Relaxed structures: Co3Pt2Cu3

One point defect at a time was put into Co3Pt2Cu3: Co-on-Cu antisite (next to 4 Co, 4 Cu and 4 Pt); Pt vacancy (next to 4 Co and 8 Cu). The perfect cell has 32 atoms. Its lattice was held, and the atoms relaxed.

Co3Pt2Cu3 (Pmmm), spin-polarized, relaxed in PBEsol:
{"group": "Pmmm", "cell": {"a": 3.62, "b": 3.706, "c": 7.216}, "sites": [["Co", "1h", 0.5, 0.5, 0.5], ["Co", "2r", 0, 0.5, 0.2574], ["Cu", "1f", 0.5, 0.5, 0], ["Cu", "2s", 0.5, 0, 0.2513], ["Pt", "1a", 0, 0, 0], ["Pt", "1c", 0, 0, 0.5]]}

A neutral Co-on-Cu antisite (next to 4 Co, 4 Cu and 4 Pt) in Co3Pt2Cu3 (Pmmm), 32-atom cell, spin-polarized, relaxed in PBEsol:
{"group": "Fmmm", "cell": {"a": 7.411, "b": 14.433, "c": 14.479}, "sites": [["Co", "4b", 0, 0, 0.5], ["Co", "8c", 0, 0.25, 0.25], ["Co", "8h", 0, 0.2481, 0], ["Co", "16m", 0, 0.1268, 0.3785], ["Co", "16m", 0, 0.1286, 0.1258], ["Cu", "4a", 0, 0, 0], ["Cu", "8i", 0, 0, 0.251], ["Cu", "16k", 0.25, 0.1252, 0.25], ["Cu", "16o", 0.25, 0.1257, 0.5], ["Pt", "16j", 0.25, 0.25, 0.1255], ["Pt", "16n", 0.2484, 0, 0.1242]]}

A neutral Pt vacancy (next to 4 Co and 8 Cu) in Co3Pt2Cu3 (Pmmm), 32-atom cell, spin-polarized, relaxed in PBEsol:
{"group": "Fmmm", "cell": {"a": 7.411, "b": 14.433, "c": 14.479}, "sites": [["Co", "16j", 0.25, 0.25, 0.1253], ["Co", "16k", 0.25, 0.1276, 0.25], ["Co", "16o", 0.2479, 0.129, 0.5], ["Cu", "16m", 0, 0.1228, 0.1215], ["Cu", "16m", 0, 0.1252, 0.3747], ["Cu", "16n", 0.2459, 0, 0.1216], ["Pt", "4b", 0, 0, 0.5], ["Pt", "8c", 0, 0.25, 0.25], ["Pt", "8h", 0, 0.2482, 0], ["Pt", "8i", 0, 0, 0.2481]]}
